Relaxed structures: TiMo

In TiMo, one Mo atom in 16 was replaced by V, Mn or Ta. All runs used one cell of 32 atoms, in which the atoms and the lattice relaxed.

V substituting for Mo in TiMo (Pm-3m), 1 in 16, spin-polarized, relaxed in PBEsol (GPAW):
{"group": "Fm-3m", "cell": {"a": 12.496}, "sites": [["Mo", "4b", 0, 0, 0.5], ["Mo", "8c", 0.25, 0.25, 0.25], ["Mo", "24d", 0, 0.25, 0.25], ["Mo", "24e", 0, 0, 0.2461], ["Ti", "32f", 0.1247, 0.1247, 0.3753], ["Ti", "32f", 0.1253, 0.1253, 0.1253], ["V", "4a", 0, 0, 0]]}

Mn substituting for Mo in TiMo (Pm-3m), 1 in 16, spin-polarized, relaxed in PBEsol (GPAW):
{"group": "Fm-3m", "cell": {"a": 12.469}, "sites": [["Mn", "4a", 0, 0, 0], ["Mo", "4b", 0, 0, 0.5], ["Mo", "8c", 0.25, 0.25, 0.25], ["Mo", "24d", 0, 0.25, 0.25], ["Mo", "24e", 0, 0, 0.2497], ["Ti", "32f", 0.1228, 0.1228, 0.1228], ["Ti", "32f", 0.1255, 0.1255, 0.3745]]}

Ta substituting for Mo in TiMo (Pm-3m), 1 in 16, relaxed in PBEsol (GPAW):
{"group": "Fm-3m", "cell": {"a": 12.533}, "sites": [["Mo", "4b", 0, 0, 0.5], ["Mo", "8c", 0.25, 0.25, 0.25], ["Mo", "24d", 0, 0.25, 0.25], ["Mo", "24e", 0, 0, 0.2451], ["Ta", "4a", 0, 0, 0], ["Ti", "32f", 0.1241, 0.1241, 0.3759], ["Ti", "32f", 0.1276, 0.1276, 0.1276]]}
